Computed properties of Ir2Rh3 (P21/m)

The starting structure is a calculated one from the Alexandria database (agm003286763).

How was it computed?
r2SCAN: meta-GGA DFT (our DFT code), gave the structure
HSE06: hybrid DFT (our DFT code), at the r2SCAN geometry
PBEsol: plane-wave DFT (our DFT code), relaxed for itself
HISS+SOC: hybrid DFT (our DFT code), at the r2SCAN geometry

Computing times, on virtual CPUs of a shared AMD EPYC server
Method | k-points | One run
r2SCAN (our DFT code) | 5×8×5 | 81 s on 1 CPU
r2SCAN (VASP) | 5×8×5 | not given
PBEsol (our DFT code) | 5×8×5 | 62 s on 1 CPU
r2SCAN+SOC (our DFT code) | 5×8×5 | 1.7 min on 2 CPUs
TM (VASP) | 5×8×5 | not given
HSE06 (our DFT code) | 5×8×5 | 68 s on 6 CPUs
HISS+SOC (our DFT code) | 5×8×5 | 3.7 min on 16 CPUs
One run is the wall time to compute the 10-atom cell from scratch, at fixed geometry with those k-points, plus any analysis of its bands, orbitals and charges, which differs between methods.

HSE06 tends to make a metal's bands too wide and its moments too large, so a GGA is often nearer to measurement. HISS+SOC tends to make a metal's bands too wide and its moments too large, so a GGA is often nearer to measurement. HISS is a doubly range-separated hybrid on PBE, with exact exchange only at middle range. The density of states is a broadened average over interpolated bands, and can be 20% or more from the value at the Fermi level itself.

Where are the atoms?
{"space_group": "P21/m (No. 11)", "abc_angstrom": [6.033, 3.816, 6.038], "angles": [90, 90.05, 90], "sites": [["Rh", "2e", 0.0517, 0.75, 0.1487], ["Rh", "2e", 0.3521, 0.25, 0.0479], ["Rh", "2e", 0.1505, 0.25, 0.4491], ["Ir", "2e", 0.7501, 0.25, 0.2523], ["Ir", "2e", 0.5486, 0.25, 0.6484]]}

What does the calculation predict?
Formation energy (eV/atom): r2SCAN gives −0.020, PBEsol gives −0.020
Volume per atom (Å³): r2SCAN gives 13.90, PBEsol gives 13.71
Bulk modulus (GPa): PBEsol gives 333
Density of states at E_F (states/eV per atom): r2SCAN gives 1.09, HSE06 gives 0.87, PBEsol gives 1.11, HISS+SOC gives 0.78
Shear modulus (GPa): PBEsol gives 202
Debye temperature from elasticity (K): PBEsol gives 479
Highest phonon at Γ (cm⁻¹): PBEsol gives 230

It has no band gap in r2SCAN, and the states at the Fermi level are mainly Rh d and Ir d. It has none in HSE06 or HISS+SOC either.

What is known of its stability?
At 0 K, PBEsol finds no imaginary vibration at the zone centre.